Relaxed structures: Ca2CdO3

In Ca2CdO3, every Ca atom was replaced by Mg or Ba. Each began in the structure of Ca2CdO3, and the atoms and the lattice relaxed within its symmetry.

Ca2CdO3 (Immm), relaxed in r2SCAN (VASP):
{"group": "Immm", "cell": {"a": 3.388, "b": 4.783, "c": 10.074}, "sites": [["Ca", "4i", 0, 0, 0.335], ["Cd", "2a", 0, 0, 0], ["O", "2d", 0, 0.5, 0], ["O", "4j", 0, 0.5, 0.3318]]}

Ca2CdO3 (Immm), relaxed in optB88-vdW (VASP):
{"group": "Immm", "cell": {"a": 3.393, "b": 4.782, "c": 10.077}, "sites": [["Ca", "4i", 0, 0, 0.3351], ["Cd", "2a", 0, 0, 0], ["O", "2d", 0, 0.5, 0], ["O", "4j", 0, 0.5, 0.3295]]}

Ca2CdO3 (Immm), relaxed in OFR2 (VASP):
{"group": "Immm", "cell": {"a": 3.37, "b": 4.754, "c": 10.008}, "sites": [["Ca", "4i", 0, 0, 0.3351], ["Cd", "2a", 0, 0, 0], ["O", "2d", 0, 0.5, 0], ["O", "4j", 0, 0.5, 0.331]]}

Ca2CdO3 (Immm), relaxed in vdW-DF-cx (SIESTA):
{"group": "Immm", "cell": {"a": 3.38, "b": 4.769, "c": 10.036}, "sites": [["Ca", "4i", 0, 0, 0.3353], ["Cd", "2a", 0, 0, 0], ["O", "2d", 0, 0.5, 0], ["O", "4j", 0, 0.5, 0.3307]]}

Mg2CdO3 (Immm), relaxed in r2SCAN (VASP):
{"group": "Immm", "cell": {"a": 3.08, "b": 4.45, "c": 9.381}, "sites": [["Cd", "2a", 0, 0, 0], ["Mg", "4i", 0, 0, 0.3313], ["O", "2d", 0, 0.5, 0], ["O", "4j", 0, 0.5, 0.3139]]}

Mg2CdO3 (Immm), relaxed in optB88-vdW (VASP):
{"group": "Immm", "cell": {"a": 3.101, "b": 4.478, "c": 9.439}, "sites": [["Cd", "2a", 0, 0, 0], ["Mg", "4i", 0, 0, 0.3315], ["O", "2d", 0, 0.5, 0], ["O", "4j", 0, 0.5, 0.3134]]}

Mg2CdO3 (Immm), relaxed in OFR2 (VASP):
{"group": "Immm", "cell": {"a": 3.077, "b": 4.438, "c": 9.361}, "sites": [["Cd", "2a", 0, 0, 0], ["Mg", "4i", 0, 0, 0.3317], ["O", "2d", 0, 0.5, 0], ["O", "4j", 0, 0.5, 0.3141]]}

Mg2CdO3 (Immm), relaxed in vdW-DF-cx (SIESTA):
{"group": "Immm", "cell": {"a": 3.116, "b": 4.475, "c": 9.453}, "sites": [["Cd", "2a", 0, 0, 0], ["Mg", "4i", 0, 0, 0.332], ["O", "2d", 0, 0.5, 0], ["O", "4j", 0, 0.5, 0.3158]]}

Ba2CdO3 (Immm), unstable to distortion according to a learned potential, relaxed in r2SCAN (VASP):
{"group": "Immm", "cell": {"a": 3.662, "b": 5.371, "c": 11.15}, "sites": [["Ba", "4i", 0, 0, 0.3362], ["Cd", "2a", 0, 0, 0], ["O", "2d", 0, 0.5, 0], ["O", "4j", 0, 0.5, 0.3573]]}

Ba2CdO3 (Immm), unstable to distortion according to a learned potential, relaxed in PBEsol (Quantum ESPRESSO):
{"group": "Immm", "cell": {"a": 3.653, "b": 5.36, "c": 11.055}, "sites": [["Ba", "4i", 0, 0, 0.3358], ["Cd", "2a", 0, 0, 0], ["O", "2d", 0, 0.5, 0], ["O", "4j", 0, 0.5, 0.3568]]}
